Relaxed structures: Ga2S2Te

One point defect at a time was put into Ga2S2Te: S vacancy; Ga vacancy; Ga interstitial. The perfect cell has 30 atoms. Its lattice was held, and the atoms relaxed.

Ga2S2Te (I41md), relaxed in PBE (GPAW):
{"group": "I4_1md", "cell": {"a": 7.232, "c": 10.4}, "sites": [["Ga", "8b", 0, 0.2225, 0.1603], ["S", "8b", 0, 0.2598, 0.3838], ["Te", "4a", 0, 0, 0.7534]]}

A neutral S vacancy in Ga2S2Te (I41md), 30-atom cell, relaxed in PBE (GPAW):
29
Lattice="-7.2324 0 0 0 -7.2324 0 -3.6162 -3.6162 15.5998" pbc="T T T"
S -1.841 -6.805 1.115
S -5.58 -7.15 1.315
Ga -7.194 -5.405 1.461
Ga -7.51 -1.287 1.709
Te -3.69 -3.418 2.611
S -7.25 -5.216 3.811
S -7.372 -1.75 4.002
Ga -1.679 -3.558 4.231
Ga -5.684 -3.475 4.258
Te -3.66 -7.287 5.267
S -1.875 -3.672 6.553
S -5.349 -3.643 6.582
Ga -3.603 -5.289 6.904
Ga -3.596 -2.054 6.909
Te -7.135 -7.316 7.936
S -3.534 -9.081 9.235
S -3.499 -5.606 9.233
Ga -9.122 -7.382 9.592
Ga -5.122 -7.327 9.558
Te -7.118 -3.729 10.498
S -8.773 -7.459 11.93
S -5.332 -7.328 11.877
Ga -7.115 -5.768 12.082
Ga -6.946 -9.081 12.347
Te -3.593 -3.719 12.946
Ga -5.865 -10.421 14.283
S -7.108 -5.301 14.405
Ga -9.268 -4.542 14.774
Te -3.723 -6.856 15.534

A neutral Ga vacancy in Ga2S2Te (I41md), 30-atom cell, spin-polarized, relaxed in PBE (GPAW):
29
Lattice="-7.2324 0 0 0 -7.2324 0 -3.6162 -3.6162 15.5998" pbc="T T T"
Te -0.217 -3.616 0.08
S -5.661 -7.232 1.343
S -1.91 -7.232 1.326
Ga -7.406 -5.623 1.715
Ga -7.406 -1.609 1.715
Te -3.989 -3.616 3.714
S -7.375 -5.48 3.999
S -7.375 -1.752 3.999
Ga -1.368 -3.616 4.429
Te -2.84 -7.232 5.145
S -4.842 -3.616 6.009
Ga -3.239 -5.226 6.822
S -8.736 -3.616 6.8
Ga -3.239 -2.006 6.822
Te -7.28 -7.232 7.792
S -3.647 -8.974 9.112
S -3.647 -5.491 9.112
Ga -9.279 -7.232 9.449
Ga -5.261 -7.232 9.405
Te -7.267 -3.616 10.394
S -5.548 -7.232 11.731
S -9.029 -7.232 11.751
Ga -7.291 -8.845 12.031
Ga -7.291 -5.619 12.031
Te -3.747 -3.616 12.977
S -7.358 -9.113 14.342
S -7.358 -5.352 14.342
Ga -8.986 -3.616 14.632
Ga -5.745 -3.616 14.624

A neutral Ga interstitial in Ga2S2Te (I41md), 30-atom cell, relaxed in PBE (GPAW):
31
Lattice="-7.2324 0 0 0 -7.2324 0 -3.6162 -3.6162 15.5998" pbc="T T T"
S -5.495 -7.187 1.313
S -1.737 -7.187 1.313
Ga -7.232 -5.567 1.581
Ga -7.232 -1.689 1.626
Ga -3.616 -6.032 2.734
Te -3.616 -2.991 2.762
S -7.232 -5.267 3.904
S -7.232 -1.781 4.05
Ga -5.653 -3.5 4.348
Ga -1.58 -3.5 4.348
Te -3.616 -7.416 5.316
S -5.385 -3.762 6.643
S -1.848 -3.762 6.643
Ga -3.616 -5.334 6.851
Ga -3.616 -2.165 7.06
Te -7.232 -7.384 7.868
S -3.616 -5.604 9.173
S -3.616 -9.095 9.394
Ga -9.247 -7.334 9.499
Ga -5.218 -7.334 9.499
Te -7.232 -3.611 10.417
S -8.972 -7.227 11.813
S -5.493 -7.227 11.813
Ga -7.232 -5.623 12.044
Ga -7.232 -8.828 12.05
Te -3.616 -3.633 12.942
S -7.232 -9.084 14.37
S -7.232 -5.33 14.369
Ga -8.838 -3.587 14.573
Ga -5.626 -3.587 14.573
Te -3.616 -7.301 15.476
